Crystal record: TiNiAl4 (I212121)

TiNiAl4 was modelled from TiNiGe4 (F222; itself made from TiSi2 by substitution) by replacing Ge by Al, then rearranging the Ti and Ni atoms into a pattern of space group I212121.

How was it computed?
We optimised the atoms and lattice with plane-wave r2SCAN in our DFT code, keeping the symmetry. We then ran the hybrid HSE06 (our DFT code) on the result. For comparison we relaxed it with PBEsol (our DFT code) and the machine-learned potential SevenNet-0.

Computing times, on virtual CPUs of a shared AMD EPYC server
Method | k-points | One run
r2SCAN (our DFT code) | 5×5×5 | 3.2 min on 1 CPU
r2SCAN (VASP) | 5×5×5 | not given
PBEsol (our DFT code) | 5×5×5 | 93 s on 1 CPU
r2SCAN+rVV10 (our DFT code) | 5×5×5 | 2.5 min on 4 CPUs
HSE06 (our DFT code) | 5×5×5 | 2.2 min on 8 CPUs
HSE12 (our DFT code) | 5×5×5 | 2.1 min on 8 CPUs
SevenNet-0 | n/a | under 1 s on 1 CPU
One run is the wall time to compute the 24-atom cell from scratch, at fixed geometry with those k-points, plus any analysis of its bands, orbitals and charges, which differs between methods.

The properties listed below are for a state with no moment on Ni. HSE06 tends to make a metal's bands too wide and its moments too large, so a GGA is often nearer to measurement. The density of states is a broadened average over interpolated bands, and can be 20% or more from the value at the Fermi level itself.

Where are the atoms?
Orthorhombic, I212121 (No. 24), with a = 8.067 Å, b = 8.963 Å, c = 9.743 Å
Ti 4c (0, 1/4, 0.131), 4a (0.226, 0, 1/4)
Ni 4c (0, 1/4, 0.636), 4b (1/4, 0.485, 0)
Al 8d (0.071, 0.016, 0.502), 4a (0.897, 0, 1/4), 4a (0.566, 0, 1/4), 8d (0.179, 0.264, 0.381), 8d (0.337, 0.250, 0.124)

What does the calculation predict?
Property | Method and value
Formation energy (eV/atom) | r2SCAN gives −0.312, PBEsol gives −0.306, SevenNet-0 gives −0.405
Volume per atom (Å³) | r2SCAN gives 14.68, PBEsol gives 14.62, SevenNet-0 gives 14.84
Density of states within 0.4 eV of E_F (states/eV per atom) | r2SCAN gives 0.49, HSE06 gives 0.37, PBEsol gives 0.54

It has no band gap in r2SCAN. It has none in HSE06 or HSE12 either.

What is known of its stability?
At 0 K, SevenNet-0 finds a vibration that is very soft or unstable. In r2SCAN another ordering, of space group P-1, lies 40 meV/atom lower.